Relaxed structures: Pt4NiCuAl9

One point defect at a time was put into Pt4NiCuAl9: Al vacancy (site 5 of 9); Pt vacancy (site 4 of 4). The perfect cell has 45 atoms. Its lattice was held, and the atoms relaxed.

Pt4NiCuAl9 (P1), relaxed in r2SCAN:
45
Lattice="6.1802 3.5681 -0.0002 6.1802 -3.5681 -0.0003 -2.0594 -1.1898 -16.9643" pbc="T T T"
Al 4.124 -2.377 -16.201
Al 2.064 1.191 -16.201
Al 6.184 1.191 -16.201
Al 2.064 -1.188 -14.505
Al 6.184 -1.188 -14.505
Al 4.124 2.38 -14.505
Pt 4.124 -2.377 -13.638
Pt 2.064 1.191 -13.638
Pt 6.184 1.191 -13.638
Al 0.003 0.001 -12.72
Al 4.124 0.001 -12.72
Al 8.244 0.001 -12.72
Al 4.119 -2.38 -11.059
Al 2.059 1.188 -11.059
Al 6.179 1.188 -11.059
Pt -0.002 -0.002 -10.172
Pt 4.118 -0.002 -10.172
Pt 8.239 -0.002 -10.172
Al 2.058 -1.191 -9.275
Al 6.178 -1.191 -9.275
Al 4.118 2.377 -9.275
Al -0.003 -0.002 -7.628
Al 4.117 -0.002 -7.628
Al 8.237 -0.002 -7.628
Pt 2.057 -1.192 -6.741
Pt 6.177 -1.192 -6.741
Pt 4.117 2.376 -6.741
Al 4.117 -2.381 -5.794
Al 2.057 1.187 -5.794
Al 6.177 1.187 -5.794
Ni 2.059 -1.19 -4.219
Ni 6.179 -1.19 -4.219
Ni 4.119 2.378 -4.219
Pt 4.119 -2.379 -3.311
Pt 2.059 1.189 -3.311
Pt 6.179 1.189 -3.311
Al -0.001 0 -2.632
Al 4.119 0 -2.632
Al 8.239 0 -2.633
Al 4.124 -2.376 -0.82
Al 2.064 1.192 -0.82
Al 6.184 1.192 -0.82
Cu 0.004 0.002 -0.037
Cu 4.124 0.002 -0.037
Cu 8.244 0.002 -0.037

Pt4NiCuAl9 (P1), relaxed in PBEsol:
45
Lattice="6.1724 3.5637 -0.0002 6.1724 -3.5636 -0.0005 -2.0565 -1.1885 -16.926" pbc="T T T"
Al 4.119 -2.375 -16.168
Al 2.062 1.189 -16.168
Al 6.177 1.189 -16.168
Al 2.063 -1.186 -14.475
Al 6.178 -1.186 -14.476
Al 4.12 2.377 -14.475
Pt 4.12 -2.374 -13.609
Pt 2.063 1.189 -13.609
Pt 6.178 1.189 -13.609
Al 0.005 0.001 -12.693
Al 4.12 0.001 -12.693
Al 8.235 0.001 -12.693
Al 4.115 -2.377 -11.034
Al 2.057 1.187 -11.034
Al 6.172 1.187 -11.034
Pt -0.001 -0.002 -10.148
Pt 4.114 -0.002 -10.148
Pt 8.229 -0.002 -10.148
Al 2.056 -1.19 -9.253
Al 6.171 -1.19 -9.253
Al 4.114 2.374 -9.253
Al -0.003 -0.003 -7.604
Al 4.112 -0.003 -7.604
Al 8.227 -0.003 -7.604
Pt 2.054 -1.191 -6.723
Pt 6.169 -1.191 -6.724
Pt 4.111 2.373 -6.723
Al 4.112 -2.378 -5.767
Al 2.055 1.185 -5.766
Al 6.17 1.185 -5.767
Ni 2.054 -1.189 -4.203
Ni 6.169 -1.189 -4.203
Ni 10.284 -1.189 -4.203
Pt 4.112 -2.376 -3.296
Pt 8.227 -2.376 -3.296
Pt 6.169 1.187 -3.296
Al 6.17 -3.564 -2.652
Al 4.112 0 -2.652
Al 8.227 0 -2.652
Al 4.119 -2.373 -0.817
Al 2.061 1.19 -0.817
Al 6.176 1.19 -0.817
Cu 0.004 0.002 -0.043
Cu 4.119 0.002 -0.043
Cu 8.234 0.002 -0.044

A neutral Al vacancy (site 5 of 9) in Pt4NiCuAl9 (P1), 45-atom cell, relaxed in r2SCAN:
44
Lattice="6.1802 3.5681 -0.0002 6.1802 -3.5681 -0.0003 -2.0594 -1.1898 -16.9643" pbc="T T T"
Al 4.126 -2.376 -16.189
Al 2.062 1.19 -16.188
Al 6.183 1.19 -16.188
Al 2.064 -1.188 -14.501
Al 6.182 -1.189 -14.48
Al 4.124 2.38 -14.501
Pt 4.101 -2.39 -13.619
Pt 2.087 1.178 -13.618
Pt 6.184 1.217 -13.619
Al 6.184 -3.533 -12.723
Al 4.153 -0.015 -12.723
Al 8.215 -0.015 -12.725
Al 4.088 -2.398 -11.03
Al 2.094 1.169 -11.03
Al 6.18 1.229 -11.03
Pt 6.18 -3.551 -10.179
Pt 4.136 -0.01 -10.178
Pt 8.226 -0.009 -10.181
Al 2.06 -1.19 -9.261
Al 4.12 2.378 -9.261
Al 6.178 -3.529 -7.646
Al 4.153 -0.022 -7.646
Al 8.2 -0.024 -7.647
Pt 2.057 -1.194 -6.75
Pt 6.176 -1.192 -6.756
Pt 10.295 -1.191 -6.751
Al 4.118 -2.381 -5.807
Al 2.055 1.185 -5.809
Al 6.174 1.187 -5.809
Ni 6.175 -1.192 -4.255
Ni 2.06 -1.192 -4.228
Ni 10.298 -1.188 -4.228
Pt 4.116 -2.381 -3.316
Pt 2.061 1.188 -3.32
Pt 6.179 1.191 -3.32
Al 6.18 -3.564 -2.634
Al 4.123 -0.002 -2.634
Al 8.233 -0.004 -2.633
Al 4.122 -2.378 -0.823
Al 8.243 -2.375 -0.826
Al 6.185 1.191 -0.826
Cu 0.003 0.002 -0.035
Cu 4.124 0.002 -0.036
Cu 8.242 0.001 -0.028

A neutral Al vacancy (site 5 of 9) in Pt4NiCuAl9 (P1), 45-atom cell, relaxed in PBEsol:
44
Lattice="6.1724 3.5637 -0.0002 6.1724 -3.5636 -0.0005 -2.0565 -1.1885 -16.926" pbc="T T T"
Al 4.121 -2.373 -16.155
Al 8.232 -2.375 -16.154
Al 6.175 1.188 -16.154
Al 2.062 -1.186 -14.469
Al 6.176 -1.187 -14.451
Al 4.12 2.377 -14.469
Pt 4.099 -2.386 -13.589
Pt 2.083 1.178 -13.588
Pt 6.177 1.213 -13.588
Al 6.177 -3.532 -12.692
Al 4.145 -0.013 -12.692
Al 8.209 -0.013 -12.695
Al 4.085 -2.394 -11
Al 2.092 1.168 -11
Al 6.173 1.226 -11
Pt 6.173 -3.538 -10.153
Pt 4.138 -0.014 -10.152
Pt 8.21 -0.013 -10.155
Al 2.058 -1.189 -9.246
Al 4.115 2.375 -9.246
Al 6.17 -3.522 -7.627
Al 4.15 -0.025 -7.627
Al 8.185 -0.026 -7.629
Pt 2.053 -1.193 -6.737
Pt 6.168 -1.191 -6.735
Pt 10.282 -1.19 -6.738
Al 4.11 -2.379 -5.781
Al 2.053 1.182 -5.782
Al 6.166 1.186 -5.782
Ni 2.056 -1.19 -4.215
Ni 6.167 -1.191 -4.235
Ni 10.284 -1.187 -4.216
Pt 4.109 -2.379 -3.302
Pt 2.059 1.186 -3.306
Pt 6.171 1.191 -3.306
Al 6.171 -3.559 -2.654
Al 4.118 -0.003 -2.654
Al 8.222 -0.005 -2.652
Al 4.117 -2.374 -0.82
Al 8.233 -2.372 -0.823
Al 6.177 1.189 -0.823
Cu 0.003 0.002 -0.041
Cu 4.119 0.002 -0.041
Cu 8.232 0.002 -0.034

A neutral Pt vacancy (site 4 of 4) in Pt4NiCuAl9 (P1), 45-atom cell, relaxed in r2SCAN:
44
Lattice="6.1802 3.5681 -0.0002 6.1802 -3.5681 -0.0003 -2.0594 -1.1898 -16.9643" pbc="T T T"
Cu 2.061 -1.166 -16.958
Cu 6.202 -1.202 -16.958
Cu 4.102 2.367 -16.961
Al 4.121 -2.38 -16.199
Al 2.061 1.189 -16.161
Al 6.181 1.19 -16.199
Al 2.063 -1.155 -14.475
Al 6.212 -1.205 -14.475
Al 4.096 2.364 -14.478
Pt 4.123 -2.378 -13.642
Pt 6.183 1.191 -13.642
Al -0.018 -0.011 -12.741
Al 4.144 -0.011 -12.745
Al 8.243 0.025 -12.745
Al 4.122 -2.379 -11.053
Al 2.061 1.189 -11.051
Al 6.181 1.19 -11.053
Pt 0.017 0.009 -10.209
Pt 4.105 0.009 -10.214
Pt 8.241 -0.018 -10.215
Al 2.062 -1.209 -9.279
Al 6.164 -1.179 -9.279
Al 4.137 2.388 -9.282
Al 0.005 0.002 -7.65
Al 4.114 0.001 -7.655
Al 8.239 -0.007 -7.655
Pt 2.061 -1.197 -6.745
Pt 6.174 -1.185 -6.745
Pt 4.122 2.38 -6.749
Al 4.122 -2.383 -5.799
Al 2.059 1.188 -5.806
Al 6.178 1.192 -5.799
Ni 2.057 -1.192 -4.227
Ni 6.177 -1.191 -4.228
Ni 4.119 2.378 -4.226
Pt 4.117 -2.373 -3.307
Pt 2.054 1.186 -3.312
Pt 6.184 1.184 -3.307
Al -0.009 -0.006 -2.614
Al 4.117 0.011 -2.609
Al 8.248 -0.008 -2.609
Al 4.121 -2.357 -0.816
Al 2.043 1.18 -0.821
Al 6.199 1.179 -0.816

A neutral Pt vacancy (site 4 of 4) in Pt4NiCuAl9 (P1), 45-atom cell, relaxed in PBEsol:
44
Lattice="6.1724 3.5637 -0.0002 6.1724 -3.5636 -0.0005 -2.0565 -1.1885 -16.926" pbc="T T T"
Cu 2.059 -1.163 -16.921
Cu 6.195 -1.201 -16.921
Al 4.116 -2.377 -16.163
Al 6.173 1.188 -16.163
Al 2.059 1.187 -16.108
Al 6.222 -1.213 -14.433
Al 2.061 -1.134 -14.433
Al 4.074 2.351 -14.436
Pt 4.119 -2.376 -13.613
Pt 6.175 1.19 -13.613
Al -0.001 -0.002 -12.722
Al 4.122 -0.001 -12.726
Al 8.233 0.006 -12.726
Al 2.058 1.188 -11.062
Al 4.117 -2.377 -11.031
Al 6.173 1.189 -11.031
Pt 0.021 0.011 -10.188
Pt 4.097 0.01 -10.193
Pt 8.231 -0.022 -10.193
Al 2.059 -1.209 -9.261
Al 6.156 -1.177 -9.261
Al 4.133 2.385 -9.264
Al 0.006 0.002 -7.628
Al 4.109 0.001 -7.634
Al 8.229 -0.007 -7.634
Pt 2.059 -1.196 -6.729
Pt 6.167 -1.184 -6.73
Pt 4.117 2.376 -6.734
Al 4.116 -2.381 -5.77
Al 2.057 1.187 -5.777
Al 6.17 1.19 -5.77
Ni 2.055 -1.191 -4.211
Ni 6.169 -1.189 -4.211
Ni 4.114 2.375 -4.21
Pt 4.112 -2.37 -3.291
Pt 2.052 1.185 -3.297
Pt 6.176 1.183 -3.291
Al -0.008 -0.005 -2.633
Al 4.112 0.01 -2.627
Al 8.237 -0.008 -2.628
Al 4.115 -2.355 -0.81
Al 2.042 1.179 -0.815
Al 6.19 1.178 -0.81
Cu 6.152 3.552 0.001
